Relaxed structures: W4S3Se5

In W4S3Se5, one Se atom in 15 (site 3 of 5) was replaced by Cl, As or Bi. All runs used one cell of 36 atoms, in which the atoms and the lattice relaxed.

W4S3Se5 (P3m1), relaxed in r2SCAN+D3(BJ) (VASP):
{"group": "P3m1", "cell": {"a": 3.248, "c": 25.659}, "sites": [["S", "1a", 0, 0, 0.8179], ["S", "1a", 0, 0, 0.9376], ["S", "1b", "1/3", "2/3", 0.0572], ["Se", "1a", 0, 0, 0.3079], ["Se", "1a", 0, 0, 0.4392], ["Se", "1b", "1/3", "2/3", 0.1825], ["Se", "1b", "1/3", "2/3", 0.5643], ["Se", "1b", "1/3", "2/3", 0.6956], ["W", "1a", 0, 0, 0.1165], ["W", "1a", 0, 0, 0.6299], ["W", "1b", "1/3", "2/3", 0.3735], ["W", "1b", "1/3", "2/3", 0.8778]]}

W4S3Se5 (P3m1), relaxed in rev-vdW-DF2 (VASP):
{"group": "P3m1", "cell": {"a": 3.251, "c": 25.684}, "sites": [["S", "1a", 0, 0, 0.8174], ["S", "1a", 0, 0, 0.9382], ["S", "1b", "1/3", "2/3", 0.0564], ["Se", "1a", 0, 0, 0.307], ["Se", "1a", 0, 0, 0.44], ["Se", "1b", "1/3", "2/3", 0.1831], ["Se", "1b", "1/3", "2/3", 0.5636], ["Se", "1b", "1/3", "2/3", 0.6966], ["W", "1a", 0, 0, 0.1163], ["W", "1a", 0, 0, 0.6301], ["W", "1b", "1/3", "2/3", 0.3735], ["W", "1b", "1/3", "2/3", 0.8778]]}

Cl substituting for Se (site 3 of 5) in W4S3Se5 (P3m1), 1 in 15, spin-polarized, relaxed in r2SCAN+D3(BJ) (VASP):
{"group": "P31m", "cell": {"a": 5.61, "c": 25.638}, "sites": [["Cl", "1a", 0, 0, 0.6898], ["S", "1a", 0, 0, 0.0621], ["S", "1a", 0, 0, 0.1821], ["S", "2b", "1/3", "2/3", 0.0621], ["S", "2b", "1/3", "2/3", 0.1821], ["S", "3c", 0, 0.6665, 0.9426], ["Se", "1a", 0, 0, 0.562], ["Se", "2b", "1/3", "2/3", 0.5602], ["Se", "2b", "1/3", "2/3", 0.6943], ["Se", "3c", 0, 0.6666, 0.3044], ["Se", "3c", 0, 0.6668, 0.4361], ["Se", "3c", 0, 0.6672, 0.8168], ["W", "1a", 0, 0, 0.3702], ["W", "1a", 0, 0, 0.8832], ["W", "2b", "1/3", "2/3", 0.3703], ["W", "2b", "1/3", "2/3", 0.883], ["W", "3c", 0, 0.6588, 0.6269], ["W", "3c", 0, 0.6667, 0.1221]]}

Cl substituting for Se (site 3 of 5) in W4S3Se5 (P3m1), 1 in 15, spin-polarized, relaxed in rev-vdW-DF2 (VASP):
{"group": "P31m", "cell": {"a": 5.608, "c": 25.701}, "sites": [["Cl", "1a", 0, 0, 0.6905], ["S", "1a", 0, 0, 0.0616], ["S", "1a", 0, 0, 0.1826], ["S", "2b", "1/3", "2/3", 0.0616], ["S", "2b", "1/3", "2/3", 0.1826], ["S", "3c", 0, 0.6664, 0.9436], ["Se", "1a", 0, 0, 0.5606], ["Se", "2b", "1/3", "2/3", 0.5593], ["Se", "2b", "1/3", "2/3", 0.6951], ["Se", "3c", 0, 0.6666, 0.3033], ["Se", "3c", 0, 0.6668, 0.4366], ["Se", "3c", 0, 0.6672, 0.8165], ["W", "1a", 0, 0, 0.3699], ["W", "1a", 0, 0, 0.8837], ["W", "2b", "1/3", "2/3", 0.37], ["W", "2b", "1/3", "2/3", 0.8835], ["W", "3c", 0, 0.661, 0.6268], ["W", "3c", 0, 0.6667, 0.1221]]}

As substituting for Se (site 3 of 5) in W4S3Se5 (P3m1), 1 in 15, spin-polarized, relaxed in r2SCAN+D3(BJ) (VASP):
{"group": "P31m", "cell": {"a": 5.634, "c": 25.459}, "sites": [["As", "1a", 0, 0, 0.6946], ["S", "1a", 0, 0, 0.0613], ["S", "1a", 0, 0, 0.1817], ["S", "2b", "1/3", "2/3", 0.0613], ["S", "2b", "1/3", "2/3", 0.1817], ["S", "3c", 0, 0.6666, 0.9418], ["Se", "1a", 0, 0, 0.5621], ["Se", "2b", "1/3", "2/3", 0.5618], ["Se", "2b", "1/3", "2/3", 0.6937], ["Se", "3c", 0, 0.6667, 0.3046], ["Se", "3c", 0, 0.6667, 0.4368], ["Se", "3c", 0, 0.6673, 0.8156], ["W", "1a", 0, 0, 0.3706], ["W", "1a", 0, 0, 0.8822], ["W", "2b", "1/3", "2/3", 0.3707], ["W", "2b", "1/3", "2/3", 0.8821], ["W", "3c", 0, 0.6667, 0.1214], ["W", "3c", 0, 0.6682, 0.6281]]}

As substituting for Se (site 3 of 5) in W4S3Se5 (P3m1), 1 in 15, spin-polarized, relaxed in rev-vdW-DF2 (VASP):
{"group": "P31m", "cell": {"a": 5.636, "c": 25.497}, "sites": [["As", "1a", 0, 0, 0.696], ["S", "1a", 0, 0, 0.0607], ["S", "1a", 0, 0, 0.1821], ["S", "2b", "1/3", "2/3", 0.0607], ["S", "2b", "1/3", "2/3", 0.1821], ["S", "3c", 0, 0.6666, 0.9426], ["Se", "1a", 0, 0, 0.5613], ["Se", "2b", "1/3", "2/3", 0.5609], ["Se", "2b", "1/3", "2/3", 0.6945], ["Se", "3c", 0, 0.6667, 0.3036], ["Se", "3c", 0, 0.6667, 0.4374], ["Se", "3c", 0, 0.6673, 0.8151], ["W", "1a", 0, 0, 0.3705], ["W", "1a", 0, 0, 0.8825], ["W", "2b", "1/3", "2/3", 0.3705], ["W", "2b", "1/3", "2/3", 0.8825], ["W", "3c", 0, 0.6667, 0.1214], ["W", "3c", 0, 0.6681, 0.6281]]}

Bi substituting for Se (site 3 of 5) in W4S3Se5 (P3m1), 1 in 15, spin-polarized, relaxed in r2SCAN+D3(BJ) (VASP):
{"group": "P31m", "cell": {"a": 5.625, "c": 26.025}, "sites": [["Bi", "1a", 0, 0, 0.7037], ["S", "1a", 0, 0, 0.0645], ["S", "1a", 0, 0, 0.1825], ["S", "2b", "1/3", "2/3", 0.0645], ["S", "2b", "1/3", "2/3", 0.1825], ["S", "3c", 0, 0.6673, 0.9466], ["Se", "1a", 0, 0, 0.5571], ["Se", "2b", "1/3", "2/3", 0.5554], ["Se", "2b", "1/3", "2/3", 0.686], ["Se", "3c", 0, 0.665, 0.8229], ["Se", "3c", 0, 0.6666, 0.3031], ["Se", "3c", 0, 0.6668, 0.4326], ["W", "1a", 0, 0, 0.3678], ["W", "1a", 0, 0, 0.8877], ["W", "2b", "1/3", "2/3", 0.3678], ["W", "2b", "1/3", "2/3", 0.8883], ["W", "3c", 0, 0.665, 0.6204], ["W", "3c", 0, "2/3", 0.1235]]}

Bi substituting for Se (site 3 of 5) in W4S3Se5 (P3m1), 1 in 15, spin-polarized, relaxed in rev-vdW-DF2 (VASP):
{"group": "P31m", "cell": {"a": 5.627, "c": 26.076}, "sites": [["Bi", "1a", 0, 0, 0.7051], ["S", "1a", 0, 0, 0.064], ["S", "1a", 0, 0, 0.183], ["S", "2b", "1/3", "2/3", 0.064], ["S", "2b", "1/3", "2/3", 0.183], ["S", "3c", 0, 0.6674, 0.9475], ["Se", "1a", 0, 0, 0.5559], ["Se", "2b", "1/3", "2/3", 0.5547], ["Se", "2b", "1/3", "2/3", 0.6865], ["Se", "3c", 0, 0.6648, 0.8226], ["Se", "3c", 0, 0.6666, 0.3021], ["Se", "3c", 0, 0.6668, 0.4331], ["W", "1a", 0, 0, 0.3676], ["W", "1a", 0, 0, 0.8881], ["W", "2b", "1/3", "2/3", 0.3676], ["W", "2b", "1/3", "2/3", 0.8887], ["W", "3c", 0, 0.6663, 0.6204], ["W", "3c", 0, "2/3", 0.1235]]}
